Relaxed structures: Y6As3TeS2

One point defect at a time was put into Y6As3TeS2: Te-on-As antisite (site 1 of 2); Y vacancy (next to 3 As, 1 S and 2 Te). The perfect cell has 36 atoms. Its lattice was held, and the atoms relaxed.

A neutral Te-on-As antisite (site 1 of 2) in Y6As3TeS2 (C2/m), 36-atom cell, relaxed in r2SCAN:
{"group": "P-1", "cell": {"a": 9.181, "b": 10.822, "c": 10.822, "alpha": 110.92, "beta": 94.8, "gamma": 114.93}, "sites": [["As", "2i", 0.0016, 0.665, 0.6652], ["As", "2i", 0.3302, 0.4403, 0.1129], ["As", "2i", 0.3307, 0.1072, 0.7801], ["As", "2i", 0.332, 0.7745, 0.4467], ["S", "2i", 0.1632, 0.0527, 0.3902], ["S", "2i", 0.1647, 0.7197, 0.0566], ["S", "2i", 0.167, 0.3897, 0.7212], ["Te", "1a", 0, 0, 0], ["Te", "1h", 0.5, 0.5, 0.5], ["Te", "2i", 0.4908, 0.1671, 0.1677], ["Y", "2i", 0.0845, 0.5295, 0.1943], ["Y", "2i", 0.0859, 0.8621, 0.5271], ["Y", "2i", 0.0886, 0.2059, 0.8537], ["Y", "2i", 0.2296, 0.5753, 0.5779], ["Y", "2i", 0.2335, 0.2541, 0.257], ["Y", "2i", 0.2398, 0.9006, 0.9036], ["Y", "2i", 0.4133, 0.6297, 0.9804], ["Y", "2i", 0.4134, 0.9621, 0.3131], ["Y", "2i", 0.4141, 0.2957, 0.6464]]}

A neutral Te-on-As antisite (site 1 of 2) in Y6As3TeS2 (C2/m), 36-atom cell, relaxed in PBEsol (doubtful: it relaxed to a cell whose proportions differ from the given one's by over 8%):
{"group": "P-1", "cell": {"a": 9.061, "b": 10.677, "c": 10.677, "alpha": 110.83, "beta": 95.0, "gamma": 114.77}, "sites": [["As", "2i", 0.0019, 0.6648, 0.6649], ["As", "2i", 0.3303, 0.439, 0.1139], ["As", "2i", 0.3309, 0.1065, 0.7814], ["As", "2i", 0.3327, 0.7738, 0.4476], ["S", "2i", 0.1638, 0.0528, 0.3905], ["S", "2i", 0.1651, 0.7197, 0.0567], ["S", "2i", 0.1673, 0.39, 0.7212], ["Te", "1a", 0, 0, 0], ["Te", "1h", 0.5, 0.5, 0.5], ["Te", "2i", 0.4902, 0.1674, 0.1676], ["Y", "2i", 0.0826, 0.5295, 0.1931], ["Y", "2i", 0.0841, 0.862, 0.5258], ["Y", "2i", 0.0859, 0.2051, 0.8527], ["Y", "2i", 0.2305, 0.5741, 0.5795], ["Y", "2i", 0.2326, 0.2515, 0.2588], ["Y", "2i", 0.2399, 0.8988, 0.9056], ["Y", "2i", 0.4102, 0.6283, 0.9794], ["Y", "2i", 0.4107, 0.9613, 0.3121], ["Y", "2i", 0.4109, 0.2948, 0.6456]]}

A neutral Y vacancy (next to 3 As, 1 S and 2 Te) in Y6As3TeS2 (C2/m), 36-atom cell, relaxed in r2SCAN:
35
Lattice="1.8825 -4.0908 -8.0011 8.9146 -6.1362 0.0002 -8.9146 -6.1362 -0.0002" pbc="T T T"
As 10.78 -10.222 -7.998
As 1.878 -12.245 -7.95
Y 4.668 -12.251 -7.292
Y -4.245 -10.223 -7.326
Y 4.664 -8.204 -7.304
S -1.556 -10.225 -6.711
S 7.479 -8.177 -6.683
S -1.43 -6.146 -6.687
Y 1.432 -6.185 -6.187
Y 1.425 -14.283 -6.149
As 4.215 -10.227 -5.333
As -4.722 -8.183 -5.333
As 4.192 -6.137 -5.337
Y -1.984 -12.25 -4.703
Y 6.93 -10.223 -4.686
Y -1.983 -8.209 -4.697
Te 0.966 -12.159 -4.083
Te 0.969 -8.269 -4.082
Te 0.957 -4.116 -4.004
Y 3.88 -8.21 -3.324
Y -5.032 -6.111 -3.322
Y 3.893 -4.092 -3.295
As -2.3 -6.148 -2.651
As -2.313 -10.217 -2.634
As 6.607 -8.179 -2.65
Y 0.467 -2.008 -1.887
Y 0.456 -10.207 -1.849
Y 0.459 -6.187 -1.821
S 3.329 -10.219 -1.298
S -5.592 -8.18 -1.311
S 3.313 -6.145 -1.304
Y 6.09 -6.135 -0.674
Y -2.784 -8.155 -0.628
Y -2.773 -4.118 -0.648
As 0.012 -4.112 -0.007

A neutral Y vacancy (next to 3 As, 1 S and 2 Te) in Y6As3TeS2 (C2/m), 36-atom cell, relaxed in PBEsol (doubtful: it relaxed to a cell whose proportions differ from the given one's by over 8%):
35
Lattice="1.8411 -4.0404 -7.8987 8.79 -6.0606 0.017 -8.79 -6.0606 -0.0169" pbc="T T T"
As 10.615 -10.094 -7.879
As 1.85 -8.13 -7.895
As 1.83 -12.059 -7.814
Y 4.606 -12.103 -7.205
Y -4.188 -10.096 -7.25
Y 4.602 -8.1 -7.22
S -1.524 -10.099 -6.622
S 7.36 -8.077 -6.583
S -1.423 -6.069 -6.605
Y 1.368 -14.108 -6.061
Y 1.38 -6.109 -6.111
As 4.099 -10.1 -5.264
As -4.68 -8.084 -5.272
As 4.111 -6.061 -5.263
Y -1.963 -12.103 -4.658
Y -1.962 -8.101 -4.657
Y 6.811 -10.098 -4.636
Te 0.958 -8.207 -4.065
Te 0.949 -11.979 -4.04
Te 0.928 -4.069 -3.956
Y 3.818 -8.103 -3.252
Y -4.971 -6.038 -3.269
Y 3.829 -4.044 -3.231
As -2.271 -10.089 -2.606
As 6.525 -8.079 -2.606
As -2.259 -6.071 -2.627
Y 0.479 -1.984 -1.867
Y 0.466 -10.064 -1.808
Y 0.475 -6.125 -1.824
S 3.279 -10.093 -1.272
S -5.517 -8.078 -1.306
S 3.265 -6.07 -1.287
Y -2.76 -8.056 -0.62
Y 5.993 -6.06 -0.643
Y -2.75 -4.066 -0.641
